Relaxed structures: Pb4SSeTe2

Shear strain was applied to Pb4SSeTe2 between [010] and [001]. The strain is the decrease of the right angle between them, in hundredths of a radian. Indices refer to the conventional cell of the ordered crystal (Imma). On the cubic axes of the simpler crystal in which Se and S aren't told apart, [001] is of the type <100> and [010] is of the type <110>. Only the atoms relaxed in the strained cells.

Pb4SSeTe2 (Imma), relaxed in r2SCAN (VASP):
{"group": "Imma", "cell": {"a": 8.913, "b": 8.916, "c": 12.606}, "sites": [["Pb", "8h", 0, 0.0108, 0.741], ["Pb", "8i", 0.2332, 0.25, 0.5052], ["S", "4b", 0, 0, 0.5], ["Se", "4d", 0.25, 0.25, 0.75], ["Te", "4a", 0, 0, 0], ["Te", "4c", 0.25, 0.25, 0.25]]}

Pb4SSeTe2 (Imma), relaxed in PBEsol (VASP):
{"group": "Imma", "cell": {"a": 8.796, "b": 8.796, "c": 12.438}, "sites": [["Pb", "8h", 0, 0.0175, 0.7554], ["Pb", "8i", 0.2389, 0.25, 0.9907], ["S", "4d", 0.25, 0.25, 0.75], ["Se", "4a", 0, 0, 0], ["Te", "4b", 0, 0, 0.5], ["Te", "4c", 0.25, 0.25, 0.25]]}

Pb4SSeTe2 (Imma), +1.5% shear strain between [010] and [001], relaxed in r2SCAN (VASP):
{"group": "C2/m", "cell": {"a": 15.329, "b": 8.916, "c": 8.913, "beta": 124.69}, "sites": [["Pb", "4i", 0.2448, 0, 0.7614], ["Pb", "4i", 0.2448, 0, 0.2276], ["Pb", "8j", 0.009, 0.2391, 0.7587], ["S", "4e", 0.25, 0.25, 0], ["Se", "2a", 0, 0, 0], ["Se", "2c", 0, 0, 0.5], ["Te", "2b", 0, 0.5, 0], ["Te", "2d", 0, 0.5, 0.5], ["Te", "4f", 0.25, 0.25, 0.5]]}

Pb4SSeTe2 (Imma), +1.5% shear strain between [010] and [001], relaxed in PBEsol (VASP):
{"group": "C2/m", "cell": {"a": 15.127, "b": 8.796, "c": 8.796, "beta": 124.69}, "sites": [["Pb", "4i", 0.2446, 0, 0.762], ["Pb", "4i", 0.2447, 0, 0.2269], ["Pb", "8j", 0.0093, 0.2389, 0.7591], ["S", "4e", 0.25, 0.25, 0], ["Se", "2a", 0, 0, 0], ["Se", "2c", 0, 0, 0.5], ["Te", "2b", 0, 0.5, 0], ["Te", "2d", 0, 0.5, 0.5], ["Te", "4f", 0.25, 0.25, 0.5]]}

Pb4SSeTe2 (Imma), +3% shear strain between [010] and [001], relaxed in r2SCAN (VASP):
{"group": "C2/m", "cell": {"a": 15.22, "b": 8.916, "c": 8.914, "beta": 124.11}, "sites": [["Pb", "4i", 0.2448, 0, 0.2273], ["Pb", "4i", 0.2448, 0, 0.7611], ["Pb", "8j", 0.009, 0.2391, 0.7585], ["S", "4e", 0.25, 0.25, 0], ["Se", "2a", 0, 0, 0], ["Se", "2c", 0, 0, 0.5], ["Te", "2b", 0, 0.5, 0], ["Te", "2d", 0, 0.5, 0.5], ["Te", "4f", 0.25, 0.25, 0.5]]}

Pb4SSeTe2 (Imma), +3% shear strain between [010] and [001], relaxed in PBEsol (VASP):
{"group": "C2/m", "cell": {"a": 15.019, "b": 8.796, "c": 8.797, "beta": 124.12}, "sites": [["Pb", "4i", 0.2446, 0, 0.7617], ["Pb", "4i", 0.2447, 0, 0.2268], ["Pb", "8j", 0.0093, 0.2388, 0.7588], ["S", "4e", 0.25, 0.25, 0], ["Se", "2a", 0, 0, 0], ["Se", "2c", 0, 0, 0.5], ["Te", "2b", 0, 0.5, 0], ["Te", "2d", 0, 0.5, 0.5], ["Te", "4f", 0.25, 0.25, 0.5]]}

Pb4SSeTe2 (Imma), +4.5% shear strain between [010] and [001], relaxed in r2SCAN (VASP):
{"group": "C2/m", "cell": {"a": 15.111, "b": 8.916, "c": 8.915, "beta": 123.53}, "sites": [["Pb", "4i", 0.2448, 0, 0.227], ["Pb", "4i", 0.2448, 0, 0.7609], ["Pb", "8j", 0.009, 0.2391, 0.7582], ["S", "4e", 0.25, 0.25, 0], ["Se", "2a", 0, 0, 0], ["Se", "2c", 0, 0, 0.5], ["Te", "2b", 0, 0.5, 0], ["Te", "2d", 0, 0.5, 0.5], ["Te", "4f", 0.25, 0.25, 0.5]]}

Pb4SSeTe2 (Imma), +4.5% shear strain between [010] and [001], relaxed in PBEsol (VASP):
{"group": "C2/m", "cell": {"a": 14.912, "b": 8.796, "c": 8.798, "beta": 123.54}, "sites": [["Pb", "4i", 0.2445, 0, 0.7616], ["Pb", "4i", 0.2447, 0, 0.2266], ["Pb", "8j", 0.0093, 0.2388, 0.7586], ["S", "4e", 0.25, 0.25, 0], ["Se", "2a", 0, 0, 0], ["Se", "2c", 0, 0, 0.5], ["Te", "2b", 0, 0.5, 0], ["Te", "2d", 0, 0.5, 0.5], ["Te", "4f", 0.25, 0.25, 0.5]]}
